Relaxed structures: Sc2InSe

In Sc2InSe, a fraction x of the In atoms was replaced by Al. Every composition used one cell of 16 atoms with 4 of these sites, and the atoms and the lattice relaxed.

Sc8AlIn3Se4 (R-3m), unstable to distortion according to a learned potential, relaxed in PBEsol (VASP):
{"group": "R-3m", "cell": {"a": 7.238, "c": 22.66}, "sites": [["Al", "3a", 0, 0, 0], ["In", "9e", 0, 0.5, 0], ["Sc", "6c", 0, 0, 0.2381], ["Sc", "18h", 0.0035, 0.5018, 0.7607], ["Se", "3b", 0, 0, 0.5], ["Se", "9d", 0, 0.5, 0.5]]}

Sc4AlInSe2 (P2/m), relaxed in r2SCAN (VASP):
{"group": "P2/m", "cell": {"a": 6.36, "b": 3.668, "c": 7.785, "beta": 105.77}, "sites": [["Al", "1a", 0, 0, 0], ["In", "1e", 0.5, 0.5, 0], ["Sc", "2m", 0.2368, 0, 0.7232], ["Sc", "2n", 0.2533, 0.5, 0.2729], ["Se", "1f", 0, 0.5, 0.5], ["Se", "1g", 0.5, 0, 0.5]]}

Sc4AlInSe2 (P2/m), relaxed in PBEsol (VASP):
{"group": "P2/m", "cell": {"a": 6.251, "b": 3.607, "c": 7.776, "beta": 105.53}, "sites": [["Al", "1a", 0, 0, 0], ["In", "1e", 0.5, 0.5, 0], ["Sc", "2m", 0.2361, 0, 0.7192], ["Sc", "2n", 0.2553, 0.5, 0.2772], ["Se", "1f", 0, 0.5, 0.5], ["Se", "1g", 0.5, 0, 0.5]]}

Sc8Al3InSe4 (R-3m), unstable to distortion according to a learned potential, relaxed in PBEsol (VASP):
{"group": "R-3m", "cell": {"a": 7.193, "c": 22.272}, "sites": [["Al", "9d", 0, 0.5, 0.5], ["In", "3b", 0, 0, 0.5], ["Sc", "6c", 0, 0, 0.2573], ["Sc", "18h", 0.0038, 0.5019, 0.7415], ["Se", "3a", 0, 0, 0], ["Se", "9e", 0, 0.5, 0]]}

Sc2AlSe (R-3m), relaxed in r2SCAN (VASP):
{"group": "R-3m", "cell": {"a": 3.634, "c": 22.175}, "sites": [["Al", "3a", 0, 0, 0], ["Sc", "6c", 0, 0, 0.2441], ["Se", "3b", 0, 0, 0.5]]}

Sc2AlSe (R-3m), relaxed in PBEsol (VASP):
{"group": "R-3m", "cell": {"a": 3.582, "c": 22.079}, "sites": [["Al", "3a", 0, 0, 0], ["Sc", "6c", 0, 0, 0.2431], ["Se", "3b", 0, 0, 0.5]]}
